Computed properties of Co2Au3Cu2 (I4/mmm)

Co2Au3Cu2 was built from Co2Ag3Cu2 (Immm; itself made from Ag by substitution) by replacing Ag by Au.

Method
The geometry is from PBEsol (VASP, 500 eV cutoff) under symmetry constraints. Single-point runs followed with r2SCAN (VASP). Values from the machine-learned potential PET-OMat-S follow a separate relaxation.

Computing times, on virtual CPUs of a shared Intel Xeon server
Method | k-points | One run
PBEsol (VASP) | 14×14×14 | 4.1 min on 16 CPUs
r2SCAN (VASP) | 14×14×14 | 22 min on 16 CPUs
PET-OMat-S | n/a | under 1 s on 1 CPU
One run is the wall time to compute the 7-atom cell from scratch, at fixed geometry with those k-points, plus any analysis of its bands, orbitals and charges, which differs between methods.

A machine-learned potential finds that this structure, once disturbed, distorts and gains at least 8 meV per atom. The density of states is a broadened average over interpolated bands, and can be 20% or more from the value at the Fermi level itself. The spins were started parallel, and another order may lie lower.

Structure
The crystal is tetragonal, I4/mmm (No. 139), with a = 2.734 Å, c = 25.523 Å. Its sites are Co 4e (0, 0, 0.1597); Cu 4e (0, 0, 0.2800); Au 2a (0, 0, 0), 4e (0, 0, 0.4124).

Stability
At 0 K, PET-OMat-S finds it unstable, with imaginary vibration in a supercell of 28 atoms (down to 43i cm⁻¹). In PBEsol it is unstable against its elements.

Properties
Property | Method and value
Formation energy (eV/atom) | PBEsol gives 0.183, PET-OMat-S gives 0.167
Spin moment per atom (μB) | PBEsol gives 0.47, r2SCAN gives 0.55
Volume per atom (Å³) | PBEsol gives 13.62, PET-OMat-S gives 14.32
Bulk modulus (GPa) | PET-OMat-S gives 143
Density of states at E_F (states/eV per atom) | PBEsol gives 1.05, r2SCAN gives 0.53

It has no band gap in PBEsol, and the states at the Fermi level are mainly Co d.